Crystal record: Er2MnSi2 (C2/m)

The starting structure is that of Dy2CoSi2 (C2/m), with Dy replaced by Er, and Co replaced by Mn.

VASP relaxed the atoms and the lattice in PBE, with PBE PAW potentials (Si, Mn_pv, Er_3), a 520 eV cutoff, Gaussian smearing of 0.1 eV and 7×7×3 k-points along the computed cell's own vectors. The spins are collinear and spin–orbit coupling is left out, so no moment has an orbital part. An atom's moment is the part within a sphere round it, so the atoms' moments needn't add up to the cell's. In a test, such moments on V to Ni lay typically 0.2 to 0.4 μB from measured ordered moments. In a test, a search of spin orders like the one below ended with antiparallel spins for three in four known antiferromagnets, and with parallel ones for seven in eight ferromagnets.

Computing times, on virtual CPUs of a shared server
Method | k-points | Work | Runs | Total CPU time
PBE (VASP) | 7×7×3 | 1 cell of 10 atoms, relaxed | 10 | 6 h
A total includes any relaxation, mostly from another method's geometry, and further runs for band edges, spin states, other properties or references, whose cells and meshes can differ.

The 4f electrons of Er are frozen in the core, as in Er³⁺, so no computed moment includes theirs. By Hund's rules the free ion has 9 μB, from spin and orbit together, and a crystal's field can lower that. The PBE formation energy is against the pure elements, each relaxed by the same method, and has no fitted corrections. In a test on known compounds, such values lay typically 0.05 eV per atom from measured enthalpies, and over 0.18 in one case of ten. It doesn't show whether the crystal is stable against other compounds.

The crystal is monoclinic (C2/m). Its 10-atom cell in extended XYZ format, in Å:
10
Lattice="5.2836 -2.0714 0.0919 5.2836 2.0714 0.0919 -4.8537 0 8.6554" pbc="T T T"
Si 4.629 0 1.135
Si 1.085 0 7.704
Si 1.677 0 3.869
Si 4.037 0 4.97
Mn 5.881 0 3.343
Mn -0.167 0 5.496
Er 1.453 0 0.977
Er 4.261 0 7.862
Er 8.946 0 2.981
Er -3.233 0 5.858

Spin moments in μB, without the 4f electrons of Er, in the same order of atoms:
PBE: −0.02 0.02 0.00 0.00 2.57 −2.57 −0.15 0.15 −0.05 0.05

Net spin moment of the 10-atom cell, without the 4f electrons of Er: PBE gives 0.00 μB
Formation energy: PBE gives −0.690 eV/atom
Volume: PBE gives 19.13 Å³ per atom

In PBE the state given has antiparallel spins that cancel, and no gap or one of under 0.1 eV. Its spins started with sizes of 4 μB on Mn. The crystal was first relaxed from a start with parallel spins, and two other patterns of signs were then tried at that geometry. The lower lay 80 meV per atom of Mn below the first state, so it was relaxed in its turn and is the one given. The first had parallel spins, with a net moment of 3.12 μB for this cell. An order that wasn't tried may lie lower. The relaxation kept the symmetry of the atoms and their starting spins. Any distortions of under 0.02 Å were then averaged out.